Relaxed structures: Ga7P6As

In Ga7P6As, one Ga atom in 14 (site 2 of 4) was replaced by Al or Ge. All runs used one cell of 28 atoms, in which the atoms and the lattice relaxed.

Ga7P6As (Cm), relaxed in PBE (VASP):
{"group": "Cm", "cell": {"a": 6.782, "b": 27.415, "c": 3.919, "beta": 125.3}, "sites": [["As", "2a", 0.2499, 0, 0.75], ["Ga", "2a", 0.4852, 0.5, 0.9852], ["Ga", "4b", 0.002, 0.285, 0.002], ["Ga", "4b", 0.0025, 0.1434, 0.0026], ["Ga", "4b", 0.0032, 0.4258, 0.0031], ["P", "4b", 0.2493, 0.4271, 0.7492], ["P", "4b", 0.2499, 0.1443, 0.75], ["P", "4b", 0.2505, 0.2857, 0.7505]]}

Al substituting for Ga (site 2 of 4) in Ga7P6As (Cm), 1 in 14, relaxed in PBE (VASP):
28
Lattice="-3.9186 5.5355 0 -3.9185 -5.5355 0 1.9593 2.7678 13.7062" pbc="T T T"
Ga -3.918 -0.082 0
As -5.878 1.384 0
As -1.959 1.384 0
Ga -3.918 5.454 0
Ga -1.96 -2.75 2.035
P -3.919 -1.388 1.998
Ga -1.96 2.786 2.034
P -3.919 4.148 1.998
Ga -3.919 0.014 3.932
Ga 0.001 0.014 3.932
P -5.877 1.386 3.96
P -1.959 1.383 3.956
Al -1.959 -2.757 5.892
P -3.914 -1.385 5.874
Ga -1.959 2.78 5.893
P -3.922 4.151 5.874
Ga -3.92 0.011 7.814
Ga 0 0.011 7.814
P -5.878 1.389 7.828
P -1.959 1.386 7.832
Ga -1.959 -2.754 9.774
P -3.918 -1.384 9.75
Ga -1.959 2.782 9.774
P -3.919 4.151 9.75
Ga -3.919 0.018 11.672
Ga 0 0.019 11.672
P -1.96 1.38 11.708
P -1.959 6.916 11.708

Ge substituting for Ga (site 2 of 4) in Ga7P6As (Cm), 1 in 14, relaxed in PBE (VASP):
28
Lattice="-3.9361 5.5424 -0.0013 -3.9472 -5.5503 0.0014 1.9735 2.7719 13.7557" pbc="T T T"
As -5.912 1.385 0.003
Ga -1.972 -2.735 2.03
P -3.953 -1.394 1.999
Ga -1.968 2.783 2.034
P -3.93 4.154 1.999
Ga -3.942 0.003 3.936
Ga 0.003 0.007 3.936
P -5.913 1.38 3.953
P -1.97 1.37 3.965
Ge -1.969 -2.735 5.917
P -4.006 -1.384 5.894
Ga -1.966 2.741 5.913
P -3.872 4.166 5.893
Ga -3.942 -0.003 7.853
Ga 0.002 0.001 7.853
P -5.913 1.375 7.88
P -1.971 1.371 7.865
Ga -1.972 -2.745 9.826
P -3.952 -1.394 9.792
Ga -1.968 2.778 9.815
P -3.932 4.155 9.79
Ga -3.945 0.016 11.719
Ga 0.003 0.022 11.72
P -1.965 6.928 11.747
P -1.972 1.375 11.75
Ga -1.971 2.69 13.751
As 0.002 4.152 13.754
Ga -1.958 8.238 13.75
